Relaxed structures: CuAl3

The amount of Ga in CuAl3 was varied, by putting it in place of one Al atom (next to 8 Al and 4 Cu) in cells of 64, 40 and 24 atoms. In each cell the atoms and the lattice relaxed.

Ga substituting for Al (next to 8 Al and 4 Cu) in CuAl3 (C2/m), 2.08% Ga, relaxed in PBEsol:
{"group": "C2/m", "cell": {"a": 18.702, "b": 11.177, "c": 11.009, "beta": 125.01}, "sites": [["Al", "2d", 0, 0.5, 0.5], ["Al", "4e", 0.25, 0.25, 0], ["Al", "4h", 0, 0.2498, 0.5], ["Al", "4i", 0.0046, 0.5, 0.749], ["Al", "4i", 0.0057, 0, 0.7481], ["Al", "4i", 0.2452, 0, 0.7512], ["Al", "4i", 0.2454, 0.5, 0.7508], ["Al", "4i", 0.2491, 0.5, 0.9987], ["Al", "8j", 0.0048, 0.2499, 0.7489], ["Al", "8j", 0.1198, 0.3749, 0.0008], ["Al", "8j", 0.1201, 0.1248, 0.0007], ["Al", "8j", 0.1244, 0.1246, 0.2501], ["Al", "8j", 0.1252, 0.3749, 0.2506], ["Al", "8j", 0.13, 0.375, 0.4999], ["Al", "8j", 0.1301, 0.1253, 0.5003], ["Al", "8j", 0.2457, 0.2503, 0.7511], ["Cu", "2a", 0, 0, 0], ["Cu", "2b", 0, 0.5, 0], ["Cu", "4f", 0.25, 0.25, 0.5], ["Cu", "4g", 0, 0.2492, 0], ["Cu", "4i", 0.2498, 0, 0.4997], ["Cu", "8j", 0.1249, 0.375, 0.7501], ["Cu", "8j", 0.1276, 0.1273, 0.7562], ["Ga", "2c", 0, 0, 0.5]]}

Ga substituting for Al (next to 8 Al and 4 Cu) in CuAl3 (C2/m), 3.33% Ga, relaxed in PBEsol:
{"group": "C2/m", "cell": {"a": 11.749, "b": 13.922, "c": 9.078, "beta": 127.47}, "sites": [["Al", "2b", 0, 0.5, 0], ["Al", "4g", 0, 0.0993, 0], ["Al", "4g", 0, 0.2988, 0], ["Al", "4h", 0, 0.1997, 0.5], ["Al", "4h", 0, 0.4, 0.5], ["Al", "4i", 0.1295, 0.5, 0.3681], ["Al", "4i", 0.1296, 0, 0.8664], ["Al", "8j", 0.1296, 0.1998, 0.8682], ["Al", "8j", 0.1297, 0.2999, 0.3689], ["Al", "8j", 0.1299, 0.4, 0.8687], ["Al", "8j", 0.1303, 0.1001, 0.3695], ["Cu", "4i", 0.2498, 0, 0.2497], ["Cu", "8j", 0.2442, 0.3984, 0.2428], ["Cu", "8j", 0.2497, 0.1997, 0.2493], ["Ga", "2c", 0, 0, 0.5]]}

Ga substituting for Al (next to 8 Al and 4 Cu) in CuAl3 (C2/m), 5.56% Ga, relaxed in PBEsol:
{"group": "C2/m", "cell": {"a": 11.719, "b": 8.47, "c": 8.93, "beta": 127.04}, "sites": [["Al", "2b", 0, 0.5, 0], ["Al", "4g", 0, 0.165, 0], ["Al", "4h", 0, 0.3336, 0.5], ["Al", "4i", 0.1302, 0.5, 0.37], ["Al", "4i", 0.1303, 0, 0.8677], ["Al", "8j", 0.1296, 0.3333, 0.8696], ["Al", "8j", 0.13, 0.1667, 0.3713], ["Cu", "4i", 0.2497, 0, 0.2498], ["Cu", "8j", 0.2441, 0.3297, 0.243], ["Ga", "2c", 0, 0, 0.5]]}
